Relaxed structures: LuB2C

Films of LuB2C were cut with (010) or (100) faces. Each has the bulk's composition, and bare surfaces. The in-plane lattice was held at the bulk's, and all atoms relaxed.

LuB2C (Pbam), relaxed in r2SCAN+D4:
{"group": "Pbam", "cell": {"a": 6.652, "b": 6.755, "c": 3.557}, "sites": [["B", "4h", 0.0963, 0.9072, 0.5], ["B", "4h", 0.1531, 0.4675, 0.5], ["C", "4h", 0.041, 0.6783, 0.5], ["Lu", "4g", 0.1889, 0.1929, 0]]}

The (010) surface of LuB2C (Pbam), 13.5 Å film, relaxed in r2SCAN:
32
Lattice="3.5768 0 0 0 6.6675 0 0 0 25.7293" pbc="T T F"
Lu 0 1.885 6.395
C 1.788 0.23 6.495
B 1.788 5.415 6.618
B 1.788 3.849 7.023
B 1.788 0.807 7.972
B 1.788 2.703 8.308
Lu 0 4.762 8.774
C 1.788 6.505 9.152
Lu 0 1.323 9.863
C 1.788 3.124 9.885
B 1.788 6.105 10.603
B 1.788 4.382 10.884
B 1.788 2.383 11.366
B 1.788 0.711 11.859
C 1.788 3.677 12.326
Lu 0 5.479 12.467
Lu 0 2.145 13.262
C 1.788 0.343 13.403
B 1.788 4.045 13.87
B 1.788 5.717 14.364
B 1.788 1.048 14.845
B 1.788 2.772 15.126
C 1.788 6.458 15.844
Lu 0 4.656 15.866
C 1.788 3.172 16.577
Lu 0 1.428 16.956
B 1.788 6.037 17.422
B 1.788 4.141 17.757
B 1.788 0.515 18.706
B 1.788 2.081 19.112
C 1.788 3.564 19.234
Lu 0 5.219 19.334

The (010) surface of LuB2C (Pbam), 13.5 Å film, relaxed in PBEsol:
32
Lattice="3.5177 0 0 0 6.6408 0 0 0 25.7293" pbc="T T F"
Lu 0 1.89 6.425
C 1.759 0.25 6.508
B 1.759 5.407 6.649
B 1.759 3.837 7.055
B 1.759 0.824 7.987
B 1.759 2.677 8.328
Lu 0 4.729 8.815
C 1.759 6.476 9.156
Lu 0 1.309 9.874
C 1.759 3.104 9.893
B 1.759 6.077 10.608
B 1.759 4.359 10.89
B 1.759 2.372 11.368
B 1.759 0.704 11.858
C 1.759 3.658 12.334
Lu 0 5.454 12.466
Lu 0 2.134 13.263
C 1.759 0.338 13.395
B 1.759 4.025 13.871
B 1.759 5.692 14.361
B 1.759 1.038 14.839
B 1.759 2.757 15.121
C 1.759 6.425 15.837
Lu 0 4.629 15.855
C 1.759 3.156 16.573
Lu 0 1.408 16.914
B 1.759 5.997 17.401
B 1.759 4.144 17.742
B 1.759 0.517 18.674
B 1.759 2.086 19.08
C 1.759 3.57 19.222
Lu 0 5.211 19.304

The (010) surface of LuB2C (Pbam), 13.5 Å film, relaxed in r2SCAN+D4:
32
Lattice="3.5571 0 0 0 6.6522 0 0 0 25.7293" pbc="T T F"
Lu 0 1.888 6.402
C 1.779 0.23 6.501
B 1.779 5.401 6.625
B 1.779 3.837 7.031
B 1.779 0.804 7.978
B 1.779 2.694 8.315
Lu 0 4.75 8.783
C 1.779 6.486 9.156
Lu 0 1.318 9.869
C 1.779 3.117 9.889
B 1.779 6.091 10.607
B 1.779 4.373 10.888
B 1.779 2.38 11.368
B 1.779 0.711 11.859
C 1.779 3.669 12.329
Lu 0 5.468 12.466
Lu 0 2.142 13.263
C 1.779 0.343 13.4
B 1.779 4.037 13.87
B 1.779 5.706 14.361
B 1.779 1.046 14.841
B 1.779 2.765 15.122
C 1.779 6.443 15.84
Lu 0 4.644 15.86
C 1.779 3.16 16.573
Lu 0 1.424 16.946
B 1.779 6.02 17.414
B 1.779 4.13 17.751
B 1.779 0.511 18.699
B 1.779 2.075 19.105
C 1.779 3.556 19.228
Lu 0 5.214 19.327

The (100) surface of LuB2C (Pbam), 13.3 Å film, relaxed in r2SCAN:
32
Lattice="6.7668 0 0 0 3.5768 0 0 0 25.4576" pbc="T T F"
Lu 1.071 0 6.555
B 3.238 1.788 6.956
B 6.169 1.788 7.164
C 4.666 1.788 7.44
C 2.142 1.788 8.039
B 0.616 1.788 8.42
B 3.628 1.788 8.705
Lu 5.478 0 8.956
Lu 2.092 0 9.836
B 0.227 1.788 10.092
B 4.02 1.788 10.413
C 5.56 1.788 10.797
C 1.216 1.788 11.353
B 2.767 1.788 11.696
B 6.558 1.788 12.092
Lu 4.688 0 12.303
Lu 1.304 0 13.154
B 3.175 1.788 13.366
B 6.15 1.788 13.762
C 4.6 1.788 14.104
C 2.177 1.788 14.66
B 0.636 1.788 15.044
B 3.61 1.788 15.366
Lu 5.475 0 15.622
Lu 2.094 0 16.502
B 0.245 1.788 16.753
B 3.999 1.788 17.038
C 5.525 1.788 17.419
C 1.283 1.788 18.018
B 2.785 1.788 18.294
B 6.621 1.788 18.502
Lu 4.454 0 18.902

The (100) surface of LuB2C (Pbam), 13.3 Å film, relaxed in PBEsol:
32
Lattice="6.7518 0 0 0 3.5177 0 0 0 25.4576" pbc="T T F"
Lu 1.087 0 6.588
B 3.227 1.759 6.967
B 6.158 1.759 7.191
C 4.658 1.759 7.448
C 2.134 1.759 8.056
B 0.614 1.759 8.437
B 3.62 1.759 8.713
Lu 5.466 0 8.982
Lu 2.085 0 9.846
B 0.225 1.759 10.104
B 4.007 1.759 10.419
C 5.543 1.759 10.802
C 1.216 1.759 11.363
B 2.759 1.759 11.699
B 6.54 1.759 12.092
Lu 4.673 0 12.307
Lu 1.297 0 13.151
B 3.165 1.759 13.366
B 6.135 1.759 13.758
C 4.592 1.759 14.094
C 2.167 1.759 14.655
B 0.631 1.759 15.038
B 3.601 1.759 15.353
Lu 5.461 0 15.612
Lu 2.09 0 16.476
B 0.244 1.759 16.744
B 3.99 1.759 17.021
C 5.51 1.759 17.402
C 1.283 1.759 18.01
B 2.782 1.759 18.266
B 6.603 1.759 18.491
Lu 4.463 0 18.869

The (100) surface of LuB2C (Pbam), 13.3 Å film, relaxed in r2SCAN+D4:
32
Lattice="6.7551 0 0 0 3.5571 0 0 0 25.4576" pbc="T T F"
Lu 1.073 0 6.562
B 3.231 1.779 6.96
B 6.158 1.779 7.172
C 4.658 1.779 7.446
C 2.138 1.779 8.047
B 0.614 1.779 8.427
B 3.622 1.779 8.711
Lu 5.468 0 8.965
Lu 2.089 0 9.841
B 0.226 1.779 10.096
B 4.012 1.779 10.417
C 5.55 1.779 10.801
C 1.215 1.779 11.356
B 2.762 1.779 11.698
B 6.546 1.779 12.093
Lu 4.678 0 12.305
Lu 1.301 0 13.153
B 3.168 1.779 13.365
B 6.139 1.779 13.76
C 4.592 1.779 14.101
C 2.172 1.779 14.657
B 0.634 1.779 15.04
B 3.603 1.779 15.361
Lu 5.466 0 15.616
Lu 2.091 0 16.493
B 0.245 1.779 16.747
B 3.992 1.779 17.031
C 5.516 1.779 17.411
C 1.281 1.779 18.012
B 2.781 1.779 18.286
B 6.609 1.779 18.497
Lu 4.451 0 18.896
